Relaxed structures: Pb6SSe2Te3

In Pb6SSe2Te3, one Se atom in 8 (site 2 of 2) was replaced by P, Br or I. All runs used one cell of 48 atoms, in which the atoms and the lattice relaxed.

Pb6SSe2Te3 (P3m1), relaxed in r2SCAN+rVV10:
{"group": "P3m1", "cell": {"a": 4.442, "c": 21.744}, "sites": [["Pb", "1a", 0, 0, 0.3165], ["Pb", "1a", 0, 0, 0.8539], ["Pb", "1b", "1/3", "2/3", 0.4957], ["Pb", "1b", "1/3", "2/3", 0.9997], ["Pb", "1c", "2/3", "1/3", 0.1584], ["Pb", "1c", "2/3", "1/3", 0.6746], ["S", "1c", "2/3", "1/3", 0.9267], ["Se", "1a", 0, 0, 0.0796], ["Se", "1b", "1/3", "2/3", 0.2385], ["Te", "1a", 0, 0, 0.5855], ["Te", "1b", "1/3", "2/3", 0.7642], ["Te", "1c", "2/3", "1/3", 0.4068]]}

Pb6SSe2Te3 (P3m1), relaxed in HSE06:
{"group": "P3m1", "cell": {"a": 4.46, "c": 21.853}, "sites": [["Pb", "1a", 0, 0, 0.3172], ["Pb", "1a", 0, 0, 0.8529], ["Pb", "1b", "1/3", "2/3", 0.1588], ["Pb", "1b", "1/3", "2/3", 0.6741], ["Pb", "1c", "2/3", "1/3", 0.4959], ["Pb", "1c", "2/3", "1/3", 0.9996], ["S", "1b", "1/3", "2/3", 0.9263], ["Se", "1a", 0, 0, 0.0799], ["Se", "1c", "2/3", "1/3", 0.2391], ["Te", "1a", 0, 0, 0.5854], ["Te", "1b", "1/3", "2/3", 0.4073], ["Te", "1c", "2/3", "1/3", 0.7636]]}

P substituting for Se (site 2 of 2) in Pb6SSe2Te3 (P3m1), 1 in 8, relaxed in r2SCAN:
{"group": "P3m1", "cell": {"a": 8.901, "c": 21.866}, "sites": [["P", "1a", 0, 0, 0.761], ["Pb", "1a", 0, 0, 0.0008], ["Pb", "1a", 0, 0, 0.5048], ["Pb", "1b", "1/3", "2/3", 0.3262], ["Pb", "1b", "1/3", "2/3", 0.8418], ["Pb", "1c", "2/3", "1/3", 0.1472], ["Pb", "1c", "2/3", "1/3", 0.6846], ["Pb", "3d", 0.0049, 0.5025, 0.5069], ["Pb", "3d", 0.1591, 0.3182, 0.6877], ["Pb", "3d", 0.1684, 0.3368, 0.1457], ["Pb", "3d", 0.3173, 0.1586, 0.8382], ["Pb", "3d", 0.3339, 0.1669, 0.3263], ["Pb", "3d", 0.5042, 0.0085, 0.9983], ["S", "1b", "1/3", "2/3", 0.0743], ["S", "3d", 0.3348, 0.1674, 0.0724], ["Se", "1c", "2/3", "1/3", 0.9205], ["Se", "3d", 0.0001, 0.5, 0.7613], ["Se", "3d", 0.1661, 0.3322, 0.9196], ["Te", "1a", 0, 0, 0.2353], ["Te", "1b", "1/3", "2/3", 0.5928], ["Te", "1c", "2/3", "1/3", 0.4138], ["Te", "3d", 0.0006, 0.5003, 0.2353], ["Te", "3d", 0.1667, 0.3334, 0.4142], ["Te", "3d", 0.3332, 0.1666, 0.593]]}

P substituting for Se (site 2 of 2) in Pb6SSe2Te3 (P3m1), 1 in 8, relaxed in PBEsol:
{"group": "P3m1", "cell": {"a": 8.781, "c": 21.592}, "sites": [["P", "1a", 0, 0, 0.7615], ["Pb", "1a", 0, 0, 0.0003], ["Pb", "1a", 0, 0, 0.504], ["Pb", "1b", "1/3", "2/3", 0.325], ["Pb", "1b", "1/3", "2/3", 0.8413], ["Pb", "1c", "2/3", "1/3", 0.1457], ["Pb", "1c", "2/3", "1/3", 0.6838], ["Pb", "3d", 0.0056, 0.5028, 0.5067], ["Pb", "3d", 0.1593, 0.3185, 0.6876], ["Pb", "3d", 0.1677, 0.3354, 0.1449], ["Pb", "3d", 0.3192, 0.1596, 0.838], ["Pb", "3d", 0.3346, 0.1673, 0.3259], ["Pb", "3d", 0.5032, 0.0064, 0.9981], ["S", "1b", "1/3", "2/3", 0.0736], ["S", "3d", 0.3339, 0.167, 0.0731], ["Se", "1c", "2/3", "1/3", 0.9197], ["Se", "3d", 0, 0.5, 0.7618], ["Se", "3d", 0.1664, 0.3328, 0.9204], ["Te", "1a", 0, 0, 0.2356], ["Te", "1b", "1/3", "2/3", 0.5948], ["Te", "1c", "2/3", "1/3", 0.4152], ["Te", "3d", 0.1669, 0.3338, 0.4145], ["Te", "3d", 0.3329, 0.1665, 0.5934], ["Te", "3d", 0.5, 0, 0.2354]]}

P substituting for Se (site 2 of 2) in Pb6SSe2Te3 (P3m1), 1 in 8, relaxed in r2SCAN+rVV10:
{"group": "P3m1", "cell": {"a": 8.848, "c": 21.713}, "sites": [["P", "1a", 0, 0, 0.7614], ["Pb", "1a", 0, 0, 0.0003], ["Pb", "1a", 0, 0, 0.504], ["Pb", "1b", "1/3", "2/3", 0.3254], ["Pb", "1b", "1/3", "2/3", 0.8413], ["Pb", "1c", "2/3", "1/3", 0.1463], ["Pb", "1c", "2/3", "1/3", 0.6839], ["Pb", "3d", 0.0052, 0.5026, 0.5067], ["Pb", "3d", 0.1592, 0.3184, 0.6875], ["Pb", "3d", 0.1679, 0.3358, 0.1451], ["Pb", "3d", 0.3187, 0.1593, 0.838], ["Pb", "3d", 0.3343, 0.1671, 0.326], ["Pb", "3d", 0.5034, 0.0068, 0.9979], ["S", "1b", "1/3", "2/3", 0.0737], ["S", "3d", 0.3343, 0.1672, 0.0729], ["Se", "1c", "2/3", "1/3", 0.9202], ["Se", "3d", 0.0001, 0.5001, 0.7618], ["Se", "3d", 0.1663, 0.3325, 0.9202], ["Te", "1a", 0, 0, 0.2354], ["Te", "1b", "1/3", "2/3", 0.5939], ["Te", "1c", "2/3", "1/3", 0.4145], ["Te", "3d", 0.0003, 0.5001, 0.2355], ["Te", "3d", 0.1668, 0.3337, 0.4145], ["Te", "3d", 0.333, 0.1665, 0.5934]]}

Br substituting for Se (site 2 of 2) in Pb6SSe2Te3 (P3m1), 1 in 8, relaxed in r2SCAN:
{"group": "P3m1", "cell": {"a": 8.972, "c": 21.904}, "sites": [["Br", "1a", 0, 0, 0.7642], ["Pb", "1a", 0, 0, 0.5038], ["Pb", "1a", 0, 0, 0.999], ["Pb", "1b", "1/3", "2/3", 0.3239], ["Pb", "1b", "1/3", "2/3", 0.8406], ["Pb", "1c", "2/3", "1/3", 0.1442], ["Pb", "1c", "2/3", "1/3", 0.6831], ["Pb", "3d", 0.0107, 0.5054, 0.0014], ["Pb", "3d", 0.1643, 0.3286, 0.1454], ["Pb", "3d", 0.1727, 0.3454, 0.6785], ["Pb", "3d", 0.3329, 0.1665, 0.323], ["Pb", "3d", 0.3509, 0.1754, 0.8447], ["Pb", "3d", 0.5025, 0.0049, 0.5002], ["S", "1b", "1/3", "2/3", 0.0738], ["S", "3d", 0.3314, 0.1657, 0.0751], ["Se", "1c", "2/3", "1/3", 0.922], ["Se", "3d", 0.1674, 0.3348, 0.922], ["Se", "3d", 0.5007, 0.0013, 0.7633], ["Te", "1a", 0, 0, 0.2366], ["Te", "1b", "1/3", "2/3", 0.5935], ["Te", "1c", "2/3", "1/3", 0.4148], ["Te", "3d", 0.1665, 0.333, 0.4155], ["Te", "3d", 0.3336, 0.1668, 0.5943], ["Te", "3d", 0.5002, 0.0004, 0.2368]]}

Br substituting for Se (site 2 of 2) in Pb6SSe2Te3 (P3m1), 1 in 8, relaxed in PBEsol:
{"group": "P3m1", "cell": {"a": 8.849, "c": 21.606}, "sites": [["Br", "1a", 0, 0, 0.7633], ["Pb", "1a", 0, 0, 0.0001], ["Pb", "1a", 0, 0, 0.5045], ["Pb", "1b", "1/3", "2/3", 0.3249], ["Pb", "1b", "1/3", "2/3", 0.8414], ["Pb", "1c", "2/3", "1/3", 0.145], ["Pb", "1c", "2/3", "1/3", 0.6839], ["Pb", "3d", 0.0072, 0.5036, 0.0022], ["Pb", "3d", 0.1655, 0.331, 0.1457], ["Pb", "3d", 0.1732, 0.3465, 0.6795], ["Pb", "3d", 0.3317, 0.1658, 0.3236], ["Pb", "3d", 0.3476, 0.1738, 0.8452], ["Pb", "3d", 0.503, 0.006, 0.5011], ["S", "1b", "1/3", "2/3", 0.0741], ["S", "3d", 0.3336, 0.1668, 0.074], ["Se", "1c", "2/3", "1/3", 0.9227], ["Se", "3d", 0, 0.5, 0.7624], ["Se", "3d", 0.1666, 0.3332, 0.9211], ["Te", "1a", 0, 0, 0.2356], ["Te", "1b", "1/3", "2/3", 0.5919], ["Te", "1c", "2/3", "1/3", 0.4134], ["Te", "3d", 0.0004, 0.5002, 0.2361], ["Te", "3d", 0.1663, 0.3326, 0.415], ["Te", "3d", 0.3341, 0.167, 0.5938]]}

Br substituting for Se (site 2 of 2) in Pb6SSe2Te3 (P3m1), 1 in 8, relaxed in r2SCAN+rVV10:
{"group": "P3m1", "cell": {"a": 8.917, "c": 21.731}, "sites": [["Br", "1a", 0, 0, 0.7637], ["Pb", "1a", 0, 0, 0.5044], ["Pb", "1a", 0, 0, 0.9996], ["Pb", "1b", "1/3", "2/3", 0.3245], ["Pb", "1b", "1/3", "2/3", 0.8413], ["Pb", "1c", "2/3", "1/3", 0.1446], ["Pb", "1c", "2/3", "1/3", 0.6838], ["Pb", "3d", 0.0081, 0.504, 0.0019], ["Pb", "3d", 0.1652, 0.3304, 0.1456], ["Pb", "3d", 0.1731, 0.3462, 0.6794], ["Pb", "3d", 0.332, 0.166, 0.3234], ["Pb", "3d", 0.3485, 0.1743, 0.8451], ["Pb", "3d", 0.5028, 0.0056, 0.5009], ["S", "1b", "1/3", "2/3", 0.0737], ["S", "3d", 0.3331, 0.1665, 0.0741], ["Se", "1c", "2/3", "1/3", 0.9221], ["Se", "3d", 0.1668, 0.3335, 0.9213], ["Se", "3d", 0.5002, 0.0004, 0.7627], ["Te", "1a", 0, 0, 0.2358], ["Te", "1b", "1/3", "2/3", 0.5928], ["Te", "1c", "2/3", "1/3", 0.414], ["Te", "3d", 0.1664, 0.3329, 0.4151], ["Te", "3d", 0.3338, 0.1669, 0.5941], ["Te", "3d", 0.5, 0, 0.2362]]}

Br substituting for Se (site 2 of 2) in Pb6SSe2Te3 (P3m1), 1 in 8, relaxed in HSE06:
{"group": "P3m1", "cell": {"a": 8.986, "c": 21.692}, "sites": [["Br", "1a", 0, 0, 0.7636], ["Pb", "1a", 0, 0, 0.5039], ["Pb", "1a", 0, 0, 0.9991], ["Pb", "1b", "1/3", "2/3", 0.324], ["Pb", "1b", "1/3", "2/3", 0.8414], ["Pb", "1c", "2/3", "1/3", 0.1444], ["Pb", "1c", "2/3", "1/3", 0.6833], ["Pb", "3d", 0.0108, 0.5054, 0.001], ["Pb", "3d", 0.1643, 0.3286, 0.1447], ["Pb", "3d", 0.1729, 0.3458, 0.679], ["Pb", "3d", 0.3327, 0.1663, 0.3225], ["Pb", "3d", 0.3506, 0.1753, 0.8454], ["Pb", "3d", 0.5026, 0.0053, 0.5003], ["S", "1b", "1/3", "2/3", 0.0737], ["S", "3d", 0.3301, 0.1651, 0.0753], ["Se", "1c", "2/3", "1/3", 0.9218], ["Se", "3d", 0.1677, 0.3355, 0.9219], ["Se", "3d", 0.5009, 0.0018, 0.7631], ["Te", "1a", 0, 0, 0.2369], ["Te", "1b", "1/3", "2/3", 0.5935], ["Te", "1c", "2/3", "1/3", 0.4149], ["Te", "3d", 0.1666, 0.3332, 0.4155], ["Te", "3d", 0.3331, 0.1666, 0.5943], ["Te", "3d", 0.5003, 0.0005, 0.2369]]}

I substituting for Se (site 2 of 2) in Pb6SSe2Te3 (P3m1), 1 in 8, relaxed in r2SCAN:
{"group": "P3m1", "cell": {"a": 8.991, "c": 21.946}, "sites": [["I", "1a", 0, 0, 0.764], ["Pb", "1a", 0, 0, 0.5034], ["Pb", "1a", 0, 0, 0.999], ["Pb", "1b", "1/3", "2/3", 0.3236], ["Pb", "1b", "1/3", "2/3", 0.8405], ["Pb", "1c", "2/3", "1/3", 0.1441], ["Pb", "1c", "2/3", "1/3", 0.6834], ["Pb", "3d", 0.0139, 0.507, 0.0023], ["Pb", "3d", 0.1634, 0.3269, 0.1455], ["Pb", "3d", 0.1758, 0.3516, 0.6755], ["Pb", "3d", 0.3335, 0.1667, 0.3221], ["Pb", "3d", 0.3586, 0.1793, 0.8468], ["Pb", "3d", 0.5031, 0.0061, 0.4984], ["S", "1b", "1/3", "2/3", 0.0754], ["S", "3d", 0.3298, 0.1649, 0.0761], ["Se", "1c", "2/3", "1/3", 0.9268], ["Se", "3d", 0.1682, 0.3363, 0.923], ["Se", "3d", 0.5013, 0.0025, 0.764], ["Te", "1a", 0, 0, 0.2371], ["Te", "1b", "1/3", "2/3", 0.5885], ["Te", "1c", "2/3", "1/3", 0.4136], ["Te", "3d", 0.1661, 0.3322, 0.4153], ["Te", "3d", 0.3339, 0.167, 0.5943], ["Te", "3d", 0.5001, 0.0002, 0.237]]}

I substituting for Se (site 2 of 2) in Pb6SSe2Te3 (P3m1), 1 in 8, relaxed in PBEsol:
{"group": "P3m1", "cell": {"a": 8.866, "c": 21.641}, "sites": [["I", "1a", 0, 0, 0.7626], ["Pb", "1a", 0, 0, 0.0003], ["Pb", "1a", 0, 0, 0.5045], ["Pb", "1b", "1/3", "2/3", 0.3249], ["Pb", "1b", "1/3", "2/3", 0.8415], ["Pb", "1c", "2/3", "1/3", 0.1451], ["Pb", "1c", "2/3", "1/3", 0.6843], ["Pb", "3d", 0.0096, 0.5048, 0.0035], ["Pb", "3d", 0.1651, 0.3301, 0.146], ["Pb", "3d", 0.1773, 0.3547, 0.6769], ["Pb", "3d", 0.3313, 0.1656, 0.3231], ["Pb", "3d", 0.3547, 0.1774, 0.8475], ["Pb", "3d", 0.5044, 0.0087, 0.4998], ["S", "1b", "1/3", "2/3", 0.0756], ["S", "3d", 0.3327, 0.1664, 0.0745], ["Se", "1c", "2/3", "1/3", 0.9274], ["Se", "3d", 0.1669, 0.3338, 0.9216], ["Se", "3d", 0.5002, 0.0004, 0.7627], ["Te", "1a", 0, 0, 0.2358], ["Te", "1b", "1/3", "2/3", 0.5864], ["Te", "1c", "2/3", "1/3", 0.4118], ["Te", "3d", 0.0004, 0.5002, 0.236], ["Te", "3d", 0.1661, 0.3321, 0.4147], ["Te", "3d", 0.3343, 0.1672, 0.5937]]}

I substituting for Se (site 2 of 2) in Pb6SSe2Te3 (P3m1), 1 in 8, relaxed in r2SCAN+rVV10:
{"group": "P3m1", "cell": {"a": 8.935, "c": 21.773}, "sites": [["I", "1a", 0, 0, 0.7632], ["Pb", "1a", 0, 0, 0.5042], ["Pb", "1a", 0, 0, 0.9997], ["Pb", "1b", "1/3", "2/3", 0.3244], ["Pb", "1b", "1/3", "2/3", 0.8412], ["Pb", "1c", "2/3", "1/3", 0.1447], ["Pb", "1c", "2/3", "1/3", 0.6841], ["Pb", "3d", 0.0109, 0.5054, 0.0031], ["Pb", "3d", 0.1646, 0.3291, 0.1459], ["Pb", "3d", 0.1769, 0.3537, 0.6765], ["Pb", "3d", 0.332, 0.166, 0.3228], ["Pb", "3d", 0.3559, 0.178, 0.8475], ["Pb", "3d", 0.5039, 0.0077, 0.4994], ["S", "1b", "1/3", "2/3", 0.0753], ["S", "3d", 0.3318, 0.1659, 0.0748], ["Se", "1c", "2/3", "1/3", 0.9269], ["Se", "3d", 0.1673, 0.3347, 0.922], ["Se", "3d", 0.5006, 0.0012, 0.7632], ["Te", "1a", 0, 0, 0.2362], ["Te", "1b", "1/3", "2/3", 0.5874], ["Te", "1c", "2/3", "1/3", 0.4126], ["Te", "3d", 0.0002, 0.5001, 0.2362], ["Te", "3d", 0.1661, 0.3323, 0.4148], ["Te", "3d", 0.3341, 0.167, 0.5939]]}
